Relaxed structures: Ti4C3O

In Ti4C3O, every Ti atom was replaced by Cr, Mn or Sn. Each began in the structure of Ti4C3O, and the atoms and the lattice relaxed within its symmetry.

Cr4C3O (Cmmm), spin-polarized, relaxed in PBEsol:
{"group": "Cmmm", "cell": {"a": 5.71, "b": 8.242, "c": 2.88}, "sites": [["C", "2c", 0, 0.5, 0.5], ["C", "4e", 0.25, 0.25, 0], ["Cr", "4g", 0.2322, 0.5, 0], ["Cr", "4j", 0, 0.2665, 0.5], ["O", "2d", 0, 0, 0.5]]}

Mn4C3O (Cmmm), spin-polarized, relaxed in PBEsol:
{"group": "Cmmm", "cell": {"a": 5.763, "b": 8.234, "c": 2.855}, "sites": [["C", "2c", 0, 0.5, 0.5], ["C", "4e", 0.25, 0.25, 0], ["Mn", "4g", 0.2306, 0.5, 0], ["Mn", "4j", 0, 0.2692, 0.5], ["O", "2d", 0, 0, 0.5]]}

Sn4C3O (Cmmm), unstable to distortion according to a learned potential, relaxed in PBEsol:
{"group": "Cmmm", "cell": {"a": 6.798, "b": 9.547, "c": 3.405}, "sites": [["C", "2c", 0, 0.5, 0.5], ["C", "4e", 0.25, 0.25, 0], ["O", "2d", 0, 0, 0.5], ["Sn", "4g", 0.2378, 0.5, 0], ["Sn", "4j", 0, 0.2553, 0.5]]}
